Tetragonal Mo4PtNiAl10 from first principles

This crystal was built from Mo4PtCuAl10 (P4/mmm; itself made from Mo2CuAl5 by substitution) by replacing Cu by Ni.

Method
r2SCAN: meta-GGA DFT (VASP), gave the structure
PBEsol: plane-wave DFT (VASP), relaxed for itself
MACE-MPA-0: machine-learned potential, relaxed for itself

Computing times, on virtual CPUs of a shared Intel Xeon server
Method | k-points | One run
r2SCAN (VASP) | 8×8×2 | 3.1 min on 8 CPUs
PBEsol (VASP) | 8×8×2 | 3.3 min on 4 CPUs
SCAN (VASP) | 8×8×2 | 14 min on 4 CPUs
MACE-MPA-0 | n/a | under 1 s on 1 CPU
One run is the wall time to compute the 16-atom cell from scratch, at fixed geometry with those k-points, plus any analysis of its bands, orbitals and charges, which differs between methods.

The properties listed below are for a state with no moment on Ni. The density of states is a broadened average over interpolated bands, and can be 20% or more from the value at the Fermi level itself.

Structure
The crystal is tetragonal (P4/mmm). Its primitive cell in POSCAR format:
Mo4PtNiAl10
1.0
-3.7982 0 0
0 -3.7982 0
0 0 16.3097
Al Ni Mo Pt
10 1 4 1
Direct
0 0.5 0.8781
0.5 0 0.1219
0.5 0 0.8781
0 0.5 0.1219
0.5 0.5 0.7469
0 0.5 0.3838
0.5 0 0.6162
0.5 0 0.3838
0 0.5 0.6162
0.5 0.5 0.2531
0 0 0.5
0 0 0.7482
0.5 0.5 0
0 0 0.2518
0.5 0.5 0.5
0 0 0

Properties
Property | r2SCAN | PBEsol | MACE-MPA-0
Formation energy (eV/atom) | −0.309 | −0.268 | −0.269
Volume per atom (Å³) | 14.71 | 14.63 | 14.79
Bulk modulus (GPa) | n/a | n/a | 164
Density of states within 0.4 eV of E_F (states/eV per atom) | 0.57 | 0.62 | n/a

It has no band gap in r2SCAN, and the states at the Fermi level are mainly Mo d and Ni d. The force field EAM disagrees on the bulk modulus, giving 85 GPa.

Stability
At 0 K, MACE-MPA-0 finds it unstable, with imaginary vibration at the zone centre (down to 45i cm⁻¹).